Relaxed structures: CuInO2

In CuInO2, every Cu atom was replaced by Na or Ag. Each began in the structure of CuInO2, and the atoms and the lattice relaxed within its symmetry.

CuInO2 (R-3m), relaxed in TPSS (VASP):
{"group": "R-3m", "cell": {"a": 3.331, "c": 17.522}, "sites": [["Cu", "3a", 0, 0, 0], ["In", "3b", 0, 0, 0.5], ["O", "6c", 0, 0, 0.1057]]}

CuInO2 (R-3m), relaxed in PBE+U (SIESTA):
{"group": "R-3m", "cell": {"a": 3.365, "c": 17.643}, "sites": [["Cu", "3a", 0, 0, 0], ["In", "3b", 0, 0, 0.5], ["O", "6c", 0, 0, 0.1059]]}

NaInO2 (R-3m), unstable to distortion according to a learned potential, relaxed in TPSS (VASP):
{"group": "R-3m", "cell": {"a": 3.336, "c": 19.421}, "sites": [["In", "3b", 0, 0, 0.5], ["Na", "3a", 0, 0, 0], ["O", "6c", 0, 0, 0.1092]]}

NaInO2 (R-3m), unstable to distortion according to a learned potential, relaxed in PBE+U (SIESTA):
{"group": "R-3m", "cell": {"a": 3.37, "c": 19.498}, "sites": [["In", "3b", 0, 0, 0.5], ["Na", "3a", 0, 0, 0], ["O", "6c", 0, 0, 0.1092]]}

AgInO2 (R-3m), relaxed in PBEsol (Quantum ESPRESSO):
{"group": "R-3m", "cell": {"a": 3.275, "c": 18.831}, "sites": [["Ag", "3a", 0, 0, 0], ["In", "3b", 0, 0, 0.5], ["O", "6c", 0, 0, 0.1097]]}

AgInO2 (R-3m), relaxed in TPSS (VASP):
{"group": "R-3m", "cell": {"a": 3.313, "c": 19.07}, "sites": [["Ag", "3a", 0, 0, 0], ["In", "3b", 0, 0, 0.5], ["O", "6c", 0, 0, 0.1098]]}

AgInO2 (R-3m), relaxed in PBE+U (SIESTA):
{"group": "R-3m", "cell": {"a": 3.35, "c": 19.166}, "sites": [["Ag", "3a", 0, 0, 0], ["In", "3b", 0, 0, 0.5], ["O", "6c", 0, 0, 0.11]]}

NaInO2 (R-3m), held on the lattice of CuInO2, relaxed in PBEsol (Quantum ESPRESSO):
{"group": "R-3m", "cell": {"a": 3.299, "c": 17.271}, "sites": [["In", "3b", 0, 0, 0.5], ["Na", "3a", 0, 0, 0], ["O", "6c", 0, 0, 0.1118]]}

NaInO2 (R-3m), held on the lattice of CuInO2, relaxed in TPSS (VASP):
{"group": "R-3m", "cell": {"a": 3.332, "c": 17.522}, "sites": [["In", "3b", 0, 0, 0.5], ["Na", "3a", 0, 0, 0], ["O", "6c", 0, 0, 0.111]]}

NaInO2 (R-3m), held on the lattice of CuInO2, relaxed in PBE+U (SIESTA):
{"group": "R-3m", "cell": {"a": 3.366, "c": 17.646}, "sites": [["In", "3b", 0, 0, 0.5], ["Na", "3a", 0, 0, 0], ["O", "6c", 0, 0, 0.1111]]}
